Ca3PI3 (Pmm2)

This crystal was modelled from Cd3PI3 (Pm) by replacing Cd by Ca.

r2SCAN: meta-GGA DFT (our DFT code), gave the structure
HSE06: hybrid DFT (our DFT code), at the r2SCAN geometry
PBEsol: plane-wave DFT (our DFT code), relaxed for itself

Computing times, on virtual CPUs of a shared AMD EPYC server
Method | k-points | One run
r2SCAN (our DFT code) | 3×5×3 | 45 s on 1 CPU
PBEsol (our DFT code) | 3×5×3 | 28 s on 1 CPU
TASK (VASP) | 3×5×3 | not given
B1WC (VASP) | 2×3×2 | not given
HSE06 (our DFT code) | 2×3×2 | 51 s on 1 CPU
One run is the wall time to compute the 7-atom cell from scratch, at fixed geometry with those k-points, plus any analysis of its bands, orbitals and charges, which differs between methods.

The cell's proportions changed by 42% as it relaxed. Spin-orbit coupling is left out of the properties listed below, though the crystal holds I. The formation energy's elemental references include the I2 molecule and orthorhombic P.

data_Ca3PI3
_symmetry_space_group_name_H-M 'Pmm2'
_symmetry_Int_Tables_number 25
_cell_length_a 5.007
_cell_length_b 6.136
_cell_length_c 9.131
_cell_angle_alpha 90
_cell_angle_beta 90
_cell_angle_gamma 90
loop_
_atom_site_label
_atom_site_fract_x
_atom_site_fract_y
_atom_site_fract_z
P1 0 0.5 0.7189
Ca1 0 0.5 0.0192
Ca2 0 0 0.7215
Ca3 0.5 0.5 0.5813
I1 0 0 0.0569
I2 0.5 0.5 0.2243
I3 0.5 0 0.5149

At 0 K, r2SCAN finds a vibration that is very soft or unstable.

Property | r2SCAN | HSE06 | PBEsol
Band gap (eV) | 2.35 | 2.91 | 1.92
Formation energy (eV/atom) | −1.670 | n/a | −1.486
Volume per atom (Å³) | 40.08 | n/a | 38.52
Harmonic-mean electron mass (m_e) | 0.709 | n/a | 0.683
Harmonic-mean hole mass (m_e) | 1.31 | n/a | 1.14
Mean electronic permittivity | 3.91 | n/a | 4.38

In r2SCAN the gap is indirect; the valence edge is mainly P p; the conduction edge is mainly Ca d. GLLB-SC in the program GPAW has no result, as it didn't converge within the allowed steps.